Relaxed structures: MoSeTe

Shear strain was applied to MoSeTe between [11-20] and [1-100]. The strain is the decrease of the right angle between them, in hundredths of a radian. Only the atoms relaxed in the strained cells.

MoSeTe (P-6m2), relaxed in rev-vdW-DF2 (Quantum ESPRESSO):
{"group": "P-6m2", "cell": {"a": 3.422, "c": 13.591}, "sites": [["Mo", "1b", 0, 0, 0.5], ["Mo", "1e", "2/3", "1/3", 0], ["Se", "2g", 0, 0, 0.1203], ["Te", "2i", "2/3", "1/3", 0.3626]]}

MoSeTe (P-6m2), +1.8% shear strain between [11-20] and [1-100], relaxed in rev-vdW-DF2 (Quantum ESPRESSO):
{"group": "Pm", "cell": {"a": 3.395, "b": 13.585, "c": 3.422, "beta": 119.22}, "sites": [["Mo", "1a", 0, 0, 0.9991], ["Mo", "1b", 0.3333, 0.5, 0.667], ["Se", "2c", 0.3334, 0.1204, 0.6639], ["Te", "2c", 0.9999, 0.3625, 0.003]]}

MoSeTe (P-6m2), +3.6% shear strain between [11-20] and [1-100], relaxed in rev-vdW-DF2 (Quantum ESPRESSO):
{"group": "Pm", "cell": {"a": 3.369, "b": 13.585, "c": 3.423, "beta": 118.44}, "sites": [["Mo", "1a", 0, 0, 0.9979], ["Mo", "1b", 0.3333, 0.5, 0.6677], ["Se", "2c", 0.3337, 0.1204, 0.6609], ["Te", "2c", 0.9997, 0.3626, 0.0063]]}

MoSeTe (P-6m2), +5.4% shear strain between [11-20] and [1-100], relaxed in rev-vdW-DF2 (Quantum ESPRESSO):
{"group": "Pm", "cell": {"a": 3.342, "b": 13.585, "c": 3.423, "beta": 117.66}, "sites": [["Mo", "1a", 0.0003, 0, 0.9971], ["Mo", "1b", 0.333, 0.5, 0.6679], ["Se", "2c", 0.3343, 0.1203, 0.6584], ["Te", "2c", 0.9991, 0.3626, 0.0091]]}
